Relaxed structures: RuN2

In RuN2, every N atom was replaced by C, O or Sb. Each began in the structure of RuN2, and the atoms and the lattice relaxed within its symmetry.

RuN2 (Pnnm), relaxed in r2SCAN+rVV10 (VASP):
{"group": "Pnnm", "cell": {"a": 4.07, "b": 4.891, "c": 2.704}, "sites": [["N", "4g", 0.1219, 0.4084, 0], ["Ru", "2a", 0, 0, 0]]}

RuN2 (Pnnm), relaxed in TM (VASP):
{"group": "Pnnm", "cell": {"a": 4.09, "b": 4.912, "c": 2.689}, "sites": [["N", "4g", 0.1208, 0.4074, 0], ["Ru", "2a", 0, 0, 0]]}

RuC2 (Immm), unstable to distortion according to a learned potential, relaxed in PBEsol (our DFT code):
{"group": "Immm", "cell": {"a": 2.737, "b": 4.311, "c": 4.54}, "sites": [["C", "4j", 0, 0.5, 0.1511], ["Ru", "2a", 0, 0, 0]]}

RuC2 (Immm), unstable to distortion according to a learned potential, relaxed in r2SCAN+rVV10 (VASP):
{"group": "Immm", "cell": {"a": 2.776, "b": 4.419, "c": 4.52}, "sites": [["C", "4j", 0, 0.5, 0.1498], ["Ru", "2a", 0, 0, 0]]}

RuC2 (Immm), unstable to distortion according to a learned potential, relaxed in TM (VASP):
{"group": "Immm", "cell": {"a": 2.747, "b": 4.349, "c": 4.559}, "sites": [["C", "4j", 0, 0.5, 0.1499], ["Ru", "2a", 0, 0, 0]]}

RuC2 (Immm), unstable to distortion according to a learned potential, relaxed in HSE06 (our DFT code):
{"group": "Immm", "cell": {"a": 2.744, "b": 4.4, "c": 4.503}, "sites": [["C", "4j", 0, 0.5, 0.1498], ["Ru", "2a", 0, 0, 0]]}

RuO2 (Pnnm), relaxed in r2SCAN (our DFT code):
{"group": "Pnnm", "cell": {"a": 4.479, "b": 4.481, "c": 3.107}, "sites": [["O", "4g", 0.1948, 0.8054, 0.5], ["Ru", "2a", 0, 0, 0]]}

RuO2 (started in Pnnm), relaxed in PBEsol (our DFT code):
{"group": "P4_2/mnm", "cell": {"a": 4.466, "c": 3.092}, "sites": [["O", "4f", 0.1939, 0.8061, 0.5], ["Ru", "2a", 0, 0, 0]]}

RuO2 (Pnnm), relaxed in r2SCAN+rVV10 (VASP):
{"group": "Pnnm", "cell": {"a": 4.474, "b": 4.476, "c": 3.115}, "sites": [["O", "4g", 0.1947, 0.8056, 0.5], ["Ru", "2a", 0, 0, 0]]}

RuO2 (Pnnm), relaxed in TM (VASP):
{"group": "Pnnm", "cell": {"a": 4.492, "b": 4.495, "c": 3.14}, "sites": [["O", "4g", 0.1943, 0.8061, 0.5], ["Ru", "2a", 0, 0, 0]]}

RuO2 (Pnnm), relaxed in HSE06 (our DFT code):
{"group": "Pnnm", "cell": {"a": 4.446, "b": 4.448, "c": 3.096}, "sites": [["O", "4g", 0.1966, 0.8037, 0.5], ["Ru", "2a", 0, 0, 0]]}

RuSb2 (Pnnm), relaxed in TM (VASP):
{"group": "Pnnm", "cell": {"a": 5.961, "b": 6.67, "c": 3.151}, "sites": [["Ru", "2a", 0, 0, 0], ["Sb", "4g", 0.1809, 0.3571, 0]]}

RuO2 (Pnnm), held on the lattice of RuN2, relaxed in r2SCAN (our DFT code):
{"group": "Pnnm", "cell": {"a": 4.065, "b": 4.888, "c": 2.711}, "sites": [["O", "4g", 0.2199, 0.342, 0], ["Ru", "2a", 0, 0, 0]]}

RuO2 (Pnnm), held on the lattice of RuN2, relaxed in PBEsol (our DFT code):
{"group": "Pnnm", "cell": {"a": 4.061, "b": 4.859, "c": 2.672}, "sites": [["O", "4g", 0.2142, 0.3448, 0], ["Ru", "2a", 0, 0, 0]]}

RuO2 (Pnnm), held on the lattice of RuN2, relaxed in r2SCAN+rVV10 (VASP):
{"group": "Pnnm", "cell": {"a": 4.07, "b": 4.891, "c": 2.704}, "sites": [["O", "4g", 0.2165, 0.3439, 0], ["Ru", "2a", 0, 0, 0]]}

RuO2 (Pnnm), held on the lattice of RuN2, relaxed in TM (VASP):
{"group": "Pnnm", "cell": {"a": 4.09, "b": 4.912, "c": 2.69}, "sites": [["O", "4g", 0.2112, 0.3463, 0], ["Ru", "2a", 0, 0, 0]]}

RuO2 (Pnnm), held on the lattice of RuN2, relaxed in HSE06 (our DFT code):
{"group": "Pnnm", "cell": {"a": 4.028, "b": 4.866, "c": 2.696}, "sites": [["O", "4g", 0.22, 0.3422, 0], ["Ru", "2a", 0, 0, 0]]}
